Relaxed structures: Li2FeO2

Superlattices of Li2FeO2 and Li2ZnO2 were built with (0001) interfaces. Each has n planes of Fe and then n of Zn, and n was varied. Each stands free: its atoms and lattice relaxed, so the two kinds of layer share one in-plane lattice. The two pure crystals are given unstrained, in the same structure.

Li4ZnFeO4 (P-3m1), 2 + 2 superlattice, spin-polarized, relaxed in PBEsol (VASP):
{"group": "P-3m1", "cell": {"a": 3.1, "c": 20.642}, "sites": [["Fe", "2c", 0, 0, 0.3745], ["Li", "2d", "1/3", "2/3", 0.2142], ["Li", "2d", "1/3", "2/3", 0.465], ["Li", "2d", "1/3", "2/3", 0.716], ["Li", "2d", "1/3", "2/3", 0.9653], ["O", "2d", "1/3", "2/3", 0.0649], ["O", "2d", "1/3", "2/3", 0.3139], ["O", "2d", "1/3", "2/3", 0.5649], ["O", "2d", "1/3", "2/3", 0.8159], ["Zn", "2c", 0, 0, 0.1245]]}

Li2ZnO2 (P-3m1), relaxed in PBEsol (VASP):
{"group": "P-3m1", "cell": {"a": 3.128, "c": 5.106}, "sites": [["Li", "2d", "1/3", "2/3", 0.6401], ["O", "2d", "1/3", "2/3", 0.2391], ["Zn", "1a", 0, 0, 0]]}
